Relaxed structures: Al2NP

In Al2NP, every Al atom was replaced by Ga or In. Each began in the structure of Al2NP, and the atoms and the lattice relaxed within its symmetry.

Ga2NP (P-6m2), unstable to distortion according to a learned potential, relaxed in PBE+D3(BJ) (Quantum ESPRESSO) (doubtful):
{"group": "P-6m2", "cell": {"a": 3.657, "c": 5.924}, "sites": [["Ga", "1c", "1/3", "2/3", 0], ["Ga", "1f", "2/3", "1/3", 0.5], ["N", "1b", 0, 0, 0.5], ["P", "1e", "2/3", "1/3", 0]]}

In2NP (P-6m2), unstable to distortion according to a learned potential, relaxed in PBE+D3(BJ) (Quantum ESPRESSO):
{"group": "P-6m2", "cell": {"a": 4.027, "c": 5.984}, "sites": [["In", "1c", "1/3", "2/3", 0], ["In", "1f", "2/3", "1/3", 0.5], ["N", "1b", 0, 0, 0.5], ["P", "1e", "2/3", "1/3", 0]]}

Ga2NP (P-6m2), held on the lattice of Al2NP, relaxed in PBE+D3(BJ) (Quantum ESPRESSO):
{"group": "P-6m2", "cell": {"a": 3.651, "c": 5.542}, "sites": [["Ga", "1c", "1/3", "2/3", 0], ["Ga", "1f", "2/3", "1/3", 0.5], ["N", "1b", 0, 0, 0.5], ["P", "1e", "2/3", "1/3", 0]]}
